Crystal record: In3AuAs4 (I-42m)

This crystal was modelled from In3GaSb4 (I-42m) by replacing Ga by Au, then replacing Sb by As.

Our DFT code relaxed the cell in r2SCAN, with our DFT code's soft PAW datasets, plane waves to 500 eV, Gaussian smearing of 0.1 eV. A copy was also relaxed with the hybrid HSE06 (our DFT code), PBEsol (our DFT code) and the machine-learned potential PET-OMAD-S.

Computing times, on virtual CPUs of a shared AMD EPYC server
Method | k-points | One run
r2SCAN (our DFT code) | 8×8×8 | 2.1 min on 1 CPU
PBEsol (our DFT code) | 8×8×8 | 84 s on 1 CPU
MS-PBEl (VASP) | 8×8×8 | not given
r2SCAN+SOC (our DFT code) | 8×8×8 | 2.5 min on 2 CPUs
HSE06 (our DFT code) | 7×7×7 | 99 s on 12 CPUs
PET-OMAD-S | n/a | under 1 s on 1 CPU
One run is the wall time to compute the 8-atom cell from scratch, at fixed geometry with those k-points, plus any analysis of its bands, orbitals and charges, which differs between methods.

HSE06 tends to make a metal's bands too wide and its moments too large, so a GGA is often nearer to measurement. The density of states is a broadened average over interpolated bands, and can be 20% or more from the value at the Fermi level itself.

Formation energy (eV/atom): r2SCAN gives −0.155, HSE06 gives −0.098, PBEsol gives −0.019, PET-OMAD-S gives −0.006
Volume per atom (Å³): r2SCAN gives 27.46, HSE06 gives 27.46, PBEsol gives 27.10, PET-OMAD-S gives 27.14
Bulk modulus (GPa): PET-OMAD-S gives 57
Density of states at E_F (states/eV per atom): r2SCAN gives 0.51, HSE06 gives 0.43, PBEsol gives 0.51
Highest phonon at Γ (cm⁻¹): r2SCAN gives 212, HSE06 gives 213, PBEsol gives 210, PET-OMAD-S gives 211

It has no band gap in r2SCAN. It has none in HSE06 either.

At 0 K, r2SCAN finds no imaginary vibration at the zone centre, though PBEsol finds almost no stiffness against one strain.

data_In3AuAs4
_symmetry_space_group_name_H-M 'I-42m'
_symmetry_Int_Tables_number 121
_cell_length_a 5.943
_cell_length_b 5.943
_cell_length_c 12.439
_cell_angle_alpha 90
_cell_angle_beta 90
_cell_angle_gamma 90
loop_
_atom_site_label
_atom_site_fract_x
_atom_site_fract_y
_atom_site_fract_z
Au1 0 0 0.5
In1 0 0 0
In2 0 0.5 0.25
As1 0.2607 0.2607 0.1219